Relaxed structures: RbYIn2I6

In RbYIn2I6, a fraction x of the In atoms was replaced by Tl. Every composition used one cell of 10 atoms with 2 of these sites, and the atoms and the lattice relaxed.

RbYIn2I6 (R3), relaxed in r2SCAN (VASP):
{"group": "R3", "cell": {"a": 8.637, "c": 22.42}, "sites": [["I", "9b", 0.0554, 0.3606, 0.1026], ["I", "9b", 0.0619, 0.6807, 0.2614], ["In", "3a", 0, 0, 0.1922], ["In", "3a", 0, 0, 0.7048], ["Rb", "3a", 0, 0, 0.9994], ["Y", "3a", 0, 0, 0.5099]]}

RbYIn2I6 (R3), relaxed in LDA (VASP):
{"group": "R3", "cell": {"a": 8.367, "c": 20.971}, "sites": [["I", "9b", 0.0577, 0.3576, 0.0985], ["I", "9b", 0.0723, 0.7033, 0.267], ["In", "3a", 0, 0, 0.1883], ["In", "3a", 0, 0, 0.7117], ["Rb", "3a", 0, 0, 0.9909], ["Y", "3a", 0, 0, 0.511]]}

RbYIn2I6 (R3), relaxed in MS-PBEl (VASP):
{"group": "R3", "cell": {"a": 8.753, "c": 23.447}, "sites": [["I", "9b", 0.0527, 0.3631, 0.1067], ["I", "9b", 0.0661, 0.6824, 0.2596], ["In", "3a", 0, 0, 0.1913], ["In", "3a", 0, 0, 0.6978], ["Rb", "3a", 0, 0, 0.0002], ["Y", "3a", 0, 0, 0.5101]]}

RbYTlInI6 (R3), relaxed in PBEsol (GPAW):
{"group": "R3", "cell": {"a": 8.46, "c": 22.133}, "sites": [["I", "9b", 0.0237, 0.306, 0.5637], ["I", "9b", 0.0265, 0.7317, 0.4048], ["In", "3a", 0, 0, 0.8114], ["Rb", "3a", 0, 0, 0.0024], ["Tl", "3a", 0, 0, 0.2936], ["Y", "3a", 0, 0, 0.4886]]}

RbYTlInI6 (R3), relaxed in LDA (VASP):
{"group": "R3", "cell": {"a": 8.366, "c": 21.103}, "sites": [["I", "9b", 0.0254, 0.3916, 0.2345], ["I", "9b", 0.0343, 0.7354, 0.4009], ["In", "3a", 0, 0, 0.812], ["Rb", "3a", 0, 0, 0.0076], ["Tl", "3a", 0, 0, 0.2873], ["Y", "3a", 0, 0, 0.4883]]}

RbYTlInI6 (R3), relaxed in MS-PBEl (VASP):
{"group": "R3", "cell": {"a": 8.755, "c": 23.483}, "sites": [["I", "9b", 0.014, 0.7299, 0.4083], ["I", "9b", 0.0225, 0.3028, 0.5603], ["In", "3a", 0, 0, 0.8086], ["Rb", "3a", 0, 0, 0], ["Tl", "3a", 0, 0, 0.298], ["Y", "3a", 0, 0, 0.4893]]}

RbYTlInI6 (R3), relaxed in HSE06 (VASP):
{"group": "R3", "cell": {"a": 8.675, "c": 22.816}, "sites": [["I", "9b", 0.0573, 0.3612, 0.1041], ["I", "9b", 0.06, 0.6742, 0.2591], ["In", "3a", 0, 0, 0.1934], ["Rb", "3a", 0, 0, 0.9994], ["Tl", "3a", 0, 0, 0.7059], ["Y", "3a", 0, 0, 0.5102]]}

RbYTl2I6 (R3), relaxed in PBEsol (GPAW):
{"group": "R3", "cell": {"a": 8.506, "c": 22.114}, "sites": [["I", "9b", 0.0529, 0.3609, 0.1024], ["I", "9b", 0.0635, 0.685, 0.2618], ["Rb", "3a", 0, 0, 0.9981], ["Tl", "3a", 0, 0, 0.1906], ["Tl", "3a", 0, 0, 0.7068], ["Y", "3a", 0, 0, 0.5106]]}

RbYTl2I6 (R3), relaxed in HSE06 (VASP):
{"group": "R3", "cell": {"a": 8.711, "c": 22.796}, "sites": [["I", "9b", 0.0589, 0.3617, 0.1036], ["I", "9b", 0.059, 0.6686, 0.259], ["Rb", "3a", 0, 0, 0.9997], ["Tl", "3a", 0, 0, 0.1952], ["Tl", "3a", 0, 0, 0.706], ["Y", "3a", 0, 0, 0.5096]]}
